Relaxed structures: CdZnSeTe

The Se and Te atoms of CdZnSeTe were arranged in different patterns on the sites that they share. All patterns used one cell of 16 atoms with 8 of these sites, and the atoms and the lattice relaxed.

CdZnSeTe (Ima2), relaxed in PBE (VASP):
{"group": "Ima2", "cell": {"a": 8.715, "b": 8.709, "c": 12.483}, "sites": [["Cd", "4b", 0.25, 0.0056, 0.2443], ["Cd", "4b", 0.25, 0.0105, 0.7558], ["Se", "4a", 0, 0, 0.1136], ["Se", "4b", 0.25, 0.2469, 0.3867], ["Te", "4a", 0, 0, 0.6145], ["Te", "4b", 0.25, 0.7493, 0.8853], ["Zn", "8c", 0.0093, 0.2402, 0.9999]]}

CdZnSeTe (Pm), relaxed in PBE (VASP):
{"group": "Pm", "cell": {"a": 7.606, "b": 4.36, "c": 7.612, "beta": 110.14}, "sites": [["Cd", "1a", 0.5167, 0, 0.0058], ["Cd", "1a", 0.9851, 0, 0.4958], ["Se", "1a", 0.8894, 0, 0.1145], ["Se", "1b", 0.864, 0.5, 0.636], ["Te", "1a", 0.3824, 0, 0.6146], ["Te", "1b", 0.363, 0.5, 0.1344], ["Zn", "1b", 0.5139, 0.5, 0.5054], ["Zn", "1b", 0.9856, 0.5, 0.9936]]}

CdZnSeTe (I-4m2), relaxed in PBE (VASP):
{"group": "I-4m2", "cell": {"a": 8.719, "c": 12.473}, "sites": [["Cd", "2c", 0, 0.5, 0.25], ["Cd", "2d", 0, 0.5, 0.75], ["Cd", "4e", 0, 0, 0.2395], ["Se", "8i", 0, 0.251, 0.1139], ["Te", "8i", 0, 0.248, 0.6141], ["Zn", "8g", 0.2399, 0.2399, 0]]}
